Relaxed structures: Cd2Zn5Te7

One point defect at a time was put into Cd2Zn5Te7: Zn vacancy (site 5 of 5); Te vacancy (site 2 of 7). The perfect cell has 42 atoms. Its lattice was held, and the atoms relaxed.

A neutral Zn vacancy (site 5 of 5) in Cd2Zn5Te7 (R3m), 42-atom cell, relaxed in r2SCAN:
41
Lattice="0 -7.6251 0 -6.6035 -3.8126 0 -2.2012 -1.2709 -25.3591" pbc="T T T"
Te -4.404 -7.61 -24.614
Te -6.592 -3.821 -24.614
Te -2.217 -3.821 -24.614
Cd -4.404 -10.147 -23.401
Cd -6.624 -6.366 -23.402
Cd -2.185 -6.365 -23.401
Te -6.544 -6.32 -20.631
Te -2.259 -6.323 -20.63
Te -4.404 -2.608 -20.63
Zn -6.606 -8.895 -19.962
Zn -2.202 -1.273 -19.962
Te -4.399 -5.081 -17.352
Te -6.601 -8.894 -17.248
Te -2.198 -1.27 -17.248
Zn -4.399 -7.574 -16.475
Zn -6.558 -3.835 -16.475
Zn -2.241 -3.835 -16.473
Te -4.401 -7.622 -13.785
Te -6.6 -3.813 -13.785
Te -2.202 -3.813 -13.783
Cd -6.599 -6.352 -12.645
Cd -2.202 -6.353 -12.645
Cd -4.402 -2.544 -12.645
Te -4.402 -10.165 -9.801
Te -6.604 -6.354 -9.801
Te -2.2 -6.355 -9.801
Zn -6.604 -8.896 -8.941
Zn -4.402 -5.083 -8.944
Zn -2.201 -1.271 -8.941
Te -6.605 -8.896 -6.279
Te -4.403 -5.084 -6.281
Te -2.202 -1.272 -6.279
Zn -4.403 -7.625 -5.416
Zn -6.604 -3.813 -5.416
Zn -2.202 -3.813 -5.414
Te -4.404 -7.626 -2.761
Te -6.605 -3.814 -2.761
Te -2.203 -3.813 -2.759
Zn -4.406 -10.167 -1.892
Zn -6.603 -6.354 -1.892
Zn -2.203 -6.357 -1.892

A neutral Zn vacancy (site 5 of 5) in Cd2Zn5Te7 (R3m), 42-atom cell, relaxed in PBEsol:
41
Lattice="0 -7.5652 0 -6.5517 -3.7826 0 -2.1839 -1.2609 -25.1027" pbc="T T T"
Te -4.369 -7.552 -24.335
Te -6.541 -3.791 -24.335
Te -2.198 -3.791 -24.335
Cd -4.369 -10.069 -23.137
Cd -6.57 -6.315 -23.138
Cd -2.169 -6.315 -23.137
Te -2.28 -6.25 -20.387
Te -6.454 -6.248 -20.388
Te -4.369 -2.632 -20.387
Zn -6.553 -8.825 -19.781
Zn -2.184 -1.263 -19.781
Te -4.364 -5.041 -17.264
Te -6.548 -8.824 -17.081
Te -2.18 -1.259 -17.081
Zn -4.364 -7.501 -16.333
Zn -6.495 -3.812 -16.333
Zn -2.234 -3.811 -16.332
Te -4.367 -7.557 -13.666
Te -6.544 -3.786 -13.666
Te -2.19 -3.786 -13.664
Cd -4.367 -10.084 -12.533
Cd -6.553 -6.305 -12.533
Cd -2.181 -6.306 -12.533
Te -4.368 -10.085 -9.716
Te -6.554 -6.305 -9.716
Te -2.182 -6.306 -9.716
Zn -6.552 -8.826 -8.86
Zn -4.368 -5.044 -8.867
Zn -2.184 -1.261 -8.86
Te -6.553 -8.826 -6.214
Te -4.368 -5.044 -6.219
Te -2.185 -1.262 -6.214
Zn -4.369 -7.565 -5.357
Zn -6.552 -3.784 -5.357
Zn -2.186 -3.784 -5.353
Te -4.369 -7.566 -2.718
Te -6.553 -3.784 -2.718
Te -2.186 -3.784 -2.714
Zn -4.372 -10.086 -1.853
Zn -6.551 -6.304 -1.854
Zn -2.185 -6.308 -1.853

A neutral Te vacancy (site 2 of 7) in Cd2Zn5Te7 (R3m), 42-atom cell, relaxed in r2SCAN:
41
Lattice="0 -7.6251 0 -6.6035 -3.8126 0 -2.2012 -1.2709 -25.3591" pbc="T T T"
Te -2.323 -3.883 -24.781
Te -4.506 -7.668 -24.68
Te -6.692 -3.881 -24.68
Cd -6.735 -6.43 -23.552
Cd -2.291 -6.387 -23.553
Cd -4.475 -2.603 -23.553
Te -6.603 -6.354 -20.722
Te -2.193 -6.349 -20.727
Te -4.393 -2.537 -20.727
Zn -4.386 -5.074 -19.851
Zn -6.59 -8.89 -19.85
Zn -2.189 -8.887 -19.85
Te -6.538 -8.869 -17.198
Te -2.145 -8.853 -17.198
Te -4.326 -5.039 -17.193
Zn -4.346 -7.576 -16.333
Zn -6.532 -3.788 -16.333
Zn -2.109 -3.76 -16.321
Te -4.303 -7.545 -13.687
Te -6.485 -3.766 -13.687
Te -1.987 -3.689 -13.673
Cd -2.088 -6.252 -12.606
Cd -4.257 -2.494 -12.606
Cd -6.402 -6.238 -12.362
Te -2.003 -6.188 -9.784
Te -4.16 -2.453 -9.784
Te -6.25 -6.15 -9.519
Zn -6.354 -8.799 -9.027
Zn -1.993 -8.729 -9.027
Zn -3.931 -4.811 -8.371
Te -6.69 -8.897 -6.364
Te -2.245 -1.345 -6.364
Zn -2.844 -4.184 -6.201
Zn -4.455 -8.285 -5.245
Zn -0.598 -7.341 -5.245
Te -2.445 -3.953 -3.124
Te -4.554 -7.711 -2.744
Te -6.754 -3.901 -2.744
Zn -0.306 -2.718 -2.097
Zn -2.351 -6.339 -1.957
Zn -4.464 -2.679 -1.957

A neutral Te vacancy (site 2 of 7) in Cd2Zn5Te7 (R3m), 42-atom cell, relaxed in PBEsol:
41
Lattice="0 -7.5652 0 -6.5517 -3.7826 0 -2.1839 -1.2609 -25.1027" pbc="T T T"
Te -2.293 -3.846 -24.537
Te -4.457 -7.598 -24.434
Te -6.624 -3.844 -24.434
Cd -6.671 -6.373 -23.321
Cd -2.257 -6.329 -23.322
Cd -4.426 -2.573 -23.322
Te -6.552 -6.304 -20.518
Te -2.175 -6.299 -20.523
Te -4.358 -2.517 -20.523
Zn -6.539 -8.822 -19.656
Zn -2.174 -8.817 -19.656
Zn -4.353 -5.035 -19.658
Te -6.49 -8.802 -17.021
Te -2.132 -8.785 -17.021
Te -4.295 -5.001 -17.016
Zn -4.316 -7.519 -16.166
Zn -6.486 -3.761 -16.166
Zn -2.098 -3.733 -16.152
Te -4.275 -7.495 -13.537
Te -6.444 -3.737 -13.537
Te -1.971 -3.66 -13.522
Cd -2.083 -6.203 -12.468
Cd -4.23 -2.485 -12.468
Cd -6.351 -6.188 -12.232
Te -2.002 -6.136 -9.673
Te -4.13 -2.448 -9.673
Te -6.194 -6.098 -9.417
Zn -6.307 -8.729 -8.936
Zn -1.978 -8.663 -8.936
Zn -3.921 -4.785 -8.272
Te -6.662 -8.803 -6.3
Te -2.22 -1.368 -6.3
Zn -2.844 -4.164 -6.101
Zn -4.418 -8.213 -5.204
Zn -0.586 -7.285 -5.204
Te -2.421 -3.919 -3.127
Te -4.511 -7.644 -2.711
Te -6.691 -3.868 -2.711
Zn -0.297 -2.693 -2.091
Zn -2.324 -6.284 -1.95
Zn -4.42 -2.653 -1.95
